Orthorhombic Mg6RhPt5 from first principles

The starting structure is a calculated one from the Alexandria database (agm006071704).

r2SCAN: meta-GGA DFT (VASP), gave the structure
PBEsol: plane-wave DFT (VASP), relaxed for itself
PET-MAD-S 1.6: machine-learned potential, relaxed for itself
BEEF-vdW: plane-wave DFT (VASP), relaxed for itself

Computing times, on virtual CPUs of a shared AMD EPYC server
Method | k-points | One run
r2SCAN (VASP) | 8×8×5 | not given
r2SCAN (GPAW) | 8×8×5 | 11 min on 8 CPUs
PBEsol (VASP) | 8×8×5 | not given
BEEF-vdW (VASP) | 8×8×5 | not given
r2SCAN+rVV10 (VASP) | 8×8×5 | not given
PET-MAD-S 1.6 | n/a | under 1 s on 1 CPU
One run is the wall time to compute the 12-atom cell from scratch, at fixed geometry with those k-points, plus any analysis of its bands, orbitals and charges, which differs between methods.

BEEF-vdW is a GGA with nonlocal correlation for dispersion forces, fitted with surface chemistry in mind. The density of states is a broadened average over interpolated bands, and can be 20% or more from the value at the Fermi level itself.

The crystal is orthorhombic (Cmmm). Its primitive cell in extended XYZ format, in Å:
12
Lattice="-6.493 2.1621 0 6.493 2.1621 0 0 0 -6.5042" pbc="T T T"
Mg 0 0 -1.601
Mg 0 0 -4.903
Mg -2.156 2.162 -1.608
Mg 2.156 2.162 -4.896
Mg 2.156 2.162 -1.608
Mg -2.156 2.162 -4.896
Rh 0 2.162 0
Pt 0 2.162 -3.252
Pt -4.328 2.162 0
Pt 4.328 2.162 0
Pt -4.321 2.162 -3.252
Pt 4.321 2.162 -3.252

Method | Formation energy (eV/atom) | Volume per atom (Å³) | Bulk modulus (GPa) | Density of states within 0.4 eV of E_F (states/eV per atom)
r2SCAN | −0.865 | 15.22 | n/a | 0.23
PBEsol | −0.761 | 15.19 | n/a | 0.27
PET-MAD-S 1.6 | −0.863 | 15.29 | 115 | n/a
BEEF-vdW | −0.808 | 16.02 | n/a | 0.28

It has no band gap in r2SCAN, and the states at the Fermi level are mainly Pt d and Rh d.

At 0 K, PET-MAD-S 1.6 finds no imaginary vibration at the zone centre.